Relaxed structures: LaHgPb

In LaHgPb, every Hg atom was replaced by Ag or Cd. Each began in the structure of LaHgPb, and the atoms and the lattice relaxed within its symmetry.

LaHgPb (P63mc), relaxed in r2SCAN (our DFT code):
{"group": "P6_3mc", "cell": {"a": 5.166, "c": 7.571}, "sites": [["Hg", "2b", "1/3", "2/3", 0.2059], ["La", "2a", 0, 0, 0.0037], ["Pb", "2b", "1/3", "2/3", 0.7677]]}

LaHgPb (P63mc), relaxed in LAK (VASP):
{"group": "P6_3mc", "cell": {"a": 5.328, "c": 7.804}, "sites": [["Hg", "2b", "1/3", "2/3", 0.2071], ["La", "2a", 0, 0, 0.0045], ["Pb", "2b", "1/3", "2/3", 0.7658]]}

LaHgPb (P63mc), relaxed in OFR2 (VASP):
{"group": "P6_3mc", "cell": {"a": 5.119, "c": 7.431}, "sites": [["Hg", "2b", "1/3", "2/3", 0.2067], ["La", "2a", 0, 0, 0.0029], ["Pb", "2b", "1/3", "2/3", 0.7678]]}

LaHgPb (P63mc), relaxed in AM05 (SIESTA):
{"group": "P6_3mc", "cell": {"a": 5.116, "c": 7.413}, "sites": [["Hg", "2b", "1/3", "2/3", 0.2144], ["La", "2a", 0, 0, 0.499], ["Pb", "2b", "1/3", "2/3", 0.764]]}

LaAgPb (P63mc), relaxed in r2SCAN (our DFT code):
{"group": "P6_3mc", "cell": {"a": 4.905, "c": 7.953}, "sites": [["Ag", "2b", "1/3", "2/3", 0.1966], ["La", "2a", 0, 0, 0.4988], ["Pb", "2b", "1/3", "2/3", 0.7821]]}

LaAgPb (P63mc), relaxed in HSE06 (our DFT code):
{"group": "P6_3mc", "cell": {"a": 4.914, "c": 7.915}, "sites": [["Ag", "2b", "1/3", "2/3", 0.198], ["La", "2a", 0, 0, 0.4976], ["Pb", "2b", "1/3", "2/3", 0.7817]]}

LaAgPb (P63mc), relaxed in AM05 (SIESTA):
{"group": "P6_3mc", "cell": {"a": 4.899, "c": 7.764}, "sites": [["Ag", "2b", "1/3", "2/3", 0.1983], ["La", "2a", 0, 0, 0.4986], ["Pb", "2b", "1/3", "2/3", 0.7806]]}

LaCdPb (P63mc), relaxed in PBEsol (our DFT code):
{"group": "P6_3mc", "cell": {"a": 5.09, "c": 7.41}, "sites": [["Cd", "2b", "1/3", "2/3", 0.221], ["La", "2a", 0, 0, 0.4961], ["Pb", "2b", "1/3", "2/3", 0.7602]]}

LaCdPb (P63mc), relaxed in LAK (VASP):
{"group": "P6_3mc", "cell": {"a": 5.279, "c": 7.771}, "sites": [["Cd", "2b", "1/3", "2/3", 0.2238], ["La", "2a", 0, 0, 0.4956], ["Pb", "2b", "1/3", "2/3", 0.7581]]}

LaCdPb (P63mc), relaxed in OFR2 (VASP):
{"group": "P6_3mc", "cell": {"a": 5.083, "c": 7.473}, "sites": [["Cd", "2b", "1/3", "2/3", 0.2202], ["La", "2a", 0, 0, 0.4952], ["Pb", "2b", "1/3", "2/3", 0.762]]}

LaCdPb (P63mc), relaxed in AM05 (SIESTA):
{"group": "P6_3mc", "cell": {"a": 5.13, "c": 7.43}, "sites": [["Cd", "2b", "1/3", "2/3", 0.2246], ["La", "2a", 0, 0, 0.4945], ["Pb", "2b", "1/3", "2/3", 0.7583]]}
